Relaxed structures: MoSSe

One point defect at a time was put into MoSSe: S vacancy; S-on-Se antisite; H interstitial. The perfect cell has 24 atoms. Its lattice was held, and the atoms relaxed.

A neutral S-on-Se antisite in MoSSe (P-6m2), 24-atom cell, relaxed in PBE+D3(BJ) (GPAW):
{"group": "P3m1", "cell": {"a": 6.418, "c": 12.386}, "sites": [["Mo", "1a", 0, 0, 0.4999], ["Mo", "1c", "2/3", "1/3", 0.0015], ["Mo", "3d", 0.0001, 0.5001, 0.4996], ["Mo", "3d", 0.1652, 0.3304, 0.0016], ["S", "1a", 0, 0, 0.1254], ["S", "1c", "2/3", "1/3", 0.3749], ["S", "1c", "2/3", "1/3", 0.6245], ["S", "3d", 0.1664, 0.3327, 0.3747], ["S", "3d", 0.1668, 0.3336, 0.6246], ["Se", "1a", 0, 0, 0.8624], ["Se", "3d", 0.0002, 0.5001, 0.1386], ["Se", "3d", 0.0004, 0.5002, 0.8647]]}

A neutral H interstitial in MoSSe (P-6m2), 24-atom cell, relaxed in PBE+D3(BJ) (GPAW):
{"group": "P-6m2", "cell": {"a": 6.418, "c": 12.386}, "sites": [["H", "1a", 0, 0, 0], ["Mo", "1c", "1/3", "2/3", 0], ["Mo", "1f", "2/3", "1/3", 0.5], ["Mo", "3j", 0.3408, 0.1704, 0], ["Mo", "3k", 0.1669, 0.3338, 0.5], ["S", "2h", "1/3", "2/3", 0.3748], ["S", "6n", 0.3333, 0.1667, 0.375], ["Se", "2i", "2/3", "1/3", 0.1415], ["Se", "6n", 0.1682, 0.3363, 0.1394]]}
